Relaxed structures: Y3Ge7

In Y3Ge7, every Ge atom was replaced by Si or Ga. Each began in the structure of Y3Ge7, and the atoms and the lattice relaxed within its symmetry.

Y3Si7 (Cmmm), unstable to distortion according to a learned potential, relaxed in r2SCAN (VASP):
{"group": "Cmmm", "cell": {"a": 3.859, "b": 25.257, "c": 3.925}, "sites": [["Si", "2c", 0, 0.5, 0.5], ["Si", "4i", 0, 0.4107, 0], ["Si", "4j", 0, 0.0901, 0.5], ["Si", "4j", 0, 0.2771, 0.5], ["Y", "2a", 0, 0, 0], ["Y", "4i", 0, 0.1797, 0]]}

Y3Si7 (Cmmm), unstable to distortion according to a learned potential, relaxed in PBEsol (VASP):
{"group": "Cmmm", "cell": {"a": 3.848, "b": 24.29, "c": 3.931}, "sites": [["Si", "2c", 0, 0.5, 0.5], ["Si", "4i", 0, 0.4093, 0], ["Si", "4j", 0, 0.0913, 0.5], ["Si", "4j", 0, 0.2795, 0.5], ["Y", "2a", 0, 0, 0], ["Y", "4i", 0, 0.1812, 0]]}

Y3Ga7 (Cmmm), relaxed in PBEsol (VASP):
{"group": "Cmmm", "cell": {"a": 4.22, "b": 21.665, "c": 4.257}, "sites": [["Ga", "2c", 0, 0.5, 0.5], ["Ga", "4i", 0, 0.4036, 0], ["Ga", "4j", 0, 0.097, 0.5], ["Ga", "4j", 0, 0.2955, 0.5], ["Y", "2a", 0, 0, 0], ["Y", "4i", 0, 0.1893, 0]]}

Y3Si7 (Cmmm), held on the lattice of Y3Ge7, relaxed in r2SCAN (VASP):
{"group": "Cmmm", "cell": {"a": 4.005, "b": 25.005, "c": 4.124}, "sites": [["Si", "2c", 0, 0.5, 0.5], ["Si", "4i", 0, 0.411, 0], ["Si", "4j", 0, 0.0894, 0.5], ["Si", "4j", 0, 0.2775, 0.5], ["Y", "2a", 0, 0, 0], ["Y", "4i", 0, 0.1792, 0]]}

Y3Si7 (Cmmm), held on the lattice of Y3Ge7, relaxed in PBEsol (VASP):
{"group": "Cmmm", "cell": {"a": 4.018, "b": 24.075, "c": 4.119}, "sites": [["Si", "2c", 0, 0.5, 0.5], ["Si", "4i", 0, 0.4101, 0], ["Si", "4j", 0, 0.0901, 0.5], ["Si", "4j", 0, 0.28, 0.5], ["Y", "2a", 0, 0, 0], ["Y", "4i", 0, 0.1804, 0]]}
